Relaxed structures: SiO2

In SiO2, every Si atom was replaced by Ge or Sn. Each began in the structure of SiO2, and the atoms and the lattice relaxed within its symmetry.

SiO2 (I-4), relaxed in HSE06:
{"group": "I-4", "cell": {"a": 8.789, "c": 5.064}, "sites": [["O", "8g", 0.003, 0.7948, 0.9309], ["O", "8g", 0.2123, 0.7327, 0.2838], ["Si", "8g", 0.1757, 0.1772, 0.9838]]}

SiO2 (I-4), relaxed in r2SCAN:
{"group": "I-4", "cell": {"a": 8.739, "c": 5.005}, "sites": [["O", "8g", 0.0038, 0.7963, 0.9176], ["O", "8g", 0.2066, 0.7281, 0.2861], ["Si", "8g", 0.1752, 0.1771, 0.9824]]}

GeO2 (I-4m2), relaxed in HSE06:
{"group": "I-4m2", "cell": {"a": 9.081, "c": 5.124}, "sites": [["Ge", "8g", 0.1753, 0.1753, 0], ["O", "8h", 0.1978, 0.3022, 0.25], ["O", "8i", 0, 0.1983, 0.8673]]}

GeO2 (I-4m2), relaxed in PBEsol:
{"group": "I-4m2", "cell": {"a": 9.018, "c": 5.058}, "sites": [["Ge", "8h", 0.175, 0.325, 0.25], ["O", "8g", 0.1918, 0.1918, 0.5], ["O", "8i", 0, 0.303, 0.1016]]}

GeO2 (I-4m2), relaxed in r2SCAN:
{"group": "I-4m2", "cell": {"a": 9.017, "c": 5.05}, "sites": [["Ge", "8g", 0.175, 0.175, 0], ["O", "8h", 0.1937, 0.3063, 0.25], ["O", "8i", 0, 0.1967, 0.8561]]}

SnO2 (I-4), relaxed in HSE06:
{"group": "I-4", "cell": {"a": 10.083, "c": 5.793}, "sites": [["O", "8g", 0.0125, 0.7957, 0.8891], ["O", "8g", 0.1832, 0.7332, 0.33], ["Sn", "8g", 0.1732, 0.1808, 0.9603]]}

SnO2 (I-4), relaxed in PBEsol:
{"group": "I-4", "cell": {"a": 9.78, "c": 5.764}, "sites": [["O", "8g", 0.0206, 0.2935, 0.6188], ["O", "8g", 0.1681, 0.2313, 0.0957], ["Sn", "8g", 0.1721, 0.6853, 0.6982]]}
